Computed properties of La2YLuO6 (P21/c)

The starting structure is that of LaLuO3 (Pnma), with half of the Lu replaced by Y in one ordered arrangement.

How was it computed?
VASP relaxed the cell in PBE, with PBE PAW potentials (O, Y_sv, La, Lu_3), a 520 eV cutoff, Gaussian smearing of 0.02 eV. A copy was also relaxed with the machine-learned potential MACE-MPA-0.

Computing times, on virtual CPUs of a shared server
Method | k-points | One run
PBE (VASP) | 4×4×3 | 5.1 min on 16 CPUs
MACE-MPA-0 | n/a | 1.2 s on 1 CPU
One run is the wall time to compute the 20-atom cell from scratch, at fixed geometry with those k-points, plus any analysis of its bands, orbitals and charges, which differs between methods.

PBE (VASP): With the Lu_3 pseudopotential, Lu's bonds to O and F come out up to about 1% shorter than in all-electron runs with the same functional, and volumes up to 4% smaller.

Where are the atoms?
data_La2YLuO6
_symmetry_space_group_name_H-M 'P21/c'
_symmetry_Int_Tables_number 14
_cell_length_a 5.862
_cell_length_b 6.059
_cell_length_c 10.309
_cell_angle_alpha 90
_cell_angle_beta 124.55
_cell_angle_gamma 90
loop_
_atom_site_label
_atom_site_fract_x
_atom_site_fract_y
_atom_site_fract_z
O1 0.7636 0.3072 0.0664
O2 0.1227 0.3016 0.4319
O3 0.3722 0.4441 0.2464
Y1 0.5 0 0
La1 0.2348 0.048 0.2504
Lu1 0 0 0.5

La has 8 O at 2.37 to 3.10 Å; Y has 6 O at 2.25 to 2.30 Å; Lu has 6 O at 2.20 to 2.25 Å.

What is known of its stability?
At 0 K, MACE-MPA-0 finds no imaginary vibration in a supercell of 80 atoms.

What does the calculation predict?
Property | Method and value
Band gap (eV) | PBE gives 4.45
Formation energy (eV/atom) | PBE gives −3.544, MACE-MPA-0 gives −3.683
Volume per atom (Å³) | PBE gives 15.08, MACE-MPA-0 gives 15.06
Bulk modulus (GPa) | MACE-MPA-0 gives 139
Harmonic-mean electron mass (m_e) | PBE gives 2.323

In PBE the gap is nearly direct; the valence edge is mainly O p; the conduction edge is mainly La f. The hybrid HSE06@PBE in the program GPAW has no result, as it didn't converge within the allowed steps.